Monoclinic Ta2SSe3 from first principles

The starting structure is that of TaSe2 (R3m), with 1/4 of the Se replaced by S in one ordered arrangement.

How was it computed?
Structure relaxed by PBE+D3(BJ) in the program GPAW.

Computing times, on virtual CPUs of a shared server
Method | k-points | One run
PBE+D3(BJ) (GPAW) | 7×11×6 | 1.7 min on 4 CPUs
SCAN (GPAW) | 7×11×6 | 2.6 min on 6 CPUs
One run is the wall time to compute the 6-atom cell from scratch, at fixed geometry with those k-points, plus any analysis of its bands, orbitals and charges, which differs between methods.

The density of states is a broadened average over interpolated bands, and can be 20% or more from the value at the Fermi level itself. The formation energy's elemental references include the S8 molecule. The k-mesh alone can make changes of about 3% in the density of states, so its trend here is hardly resolved.

Where are the atoms?
The crystal is monoclinic (Pm). Its primitive cell in extended XYZ format, in Å:
6
Lattice="5.887 0 0.0174 0 3.3899 0 -1.9435 0 6.1988" pbc="T T T"
S -0.968 1.695 4.624
Se 3.936 0 1.642
Se 1.992 0 4.517
Se 0.963 1.695 1.706
Ta -1.88 0 6.155
Ta 0.938 1.695 6.178

What does the calculation predict?
Property | PBE+D3(BJ)
Formation energy (eV/atom) | −0.908
Volume per atom (Å³) | 20.64
Density of states at E_F (states/eV per atom) | 0.70

It has no band gap in PBE+D3(BJ), and the states at the Fermi level are mainly Ta d.